TaNbAsP (Cm)

The starting structure is that of NbP (I4_1md), with 1/2 of the P replaced by As and 1/2 of the Nb replaced by Ta in one ordered arrangement.

Method
The geometry is from PBEsol (VASP, 450 eV cutoff) under symmetry constraints. Values from the machine-learned potential PET-OMAD-S follow a separate relaxation.

Computing times, on virtual CPUs of a shared server
Method | k-points | One run
PBEsol (VASP) | 8×8×3 | 3.3 min on 4 CPUs
mBJ (VASP) | 8×8×3 | 21 min on 6 CPUs
PET-OMAD-S | n/a | under 1 s on 1 CPU
One run is the wall time to compute the 12-atom cell from scratch, at fixed geometry with those k-points, plus any analysis of its bands, orbitals and charges, which differs between methods.

The formation energy's elemental references include orthorhombic P.

Structure
{"space_group": "Cm (No. 8)", "abc_angstrom": [11.937, 3.363, 10.159], "angles": [90, 106.37, 90], "sites": [["P", "2a", 0.0823, 0, 0.0284], ["P", "2a", 0.334, 0, 0.9472], ["P", "2a", 0.0815, 0, 0.3574], ["As", "2a", 0.3299, 0, 0.2741], ["As", "2a", 0.083, 0, 0.6954], ["As", "2a", 0.3338, 0, 0.6113], ["Nb", "2a", 0.5023, 0, 0.1648], ["Nb", "2a", 0.7471, 0, 0.0764], ["Nb", "2a", 0.5025, 0, 0.4944], ["Ta", "2a", 0.7449, 0, 0.415], ["Ta", "2a", 0.4998, 0, 0.8419], ["Ta", "2a", 0.7545, 0, 0.7591]]}

Stability
At 0 K, PET-OMAD-S finds no imaginary vibration in a supercell of 48 atoms.

Properties
Property | PBEsol | PET-OMAD-S
Formation energy (eV/atom) | −0.862 | −0.869
Volume per atom (Å³) | 16.31 | 16.33
Bulk modulus (GPa) | n/a | 177

It has no band gap in PBEsol.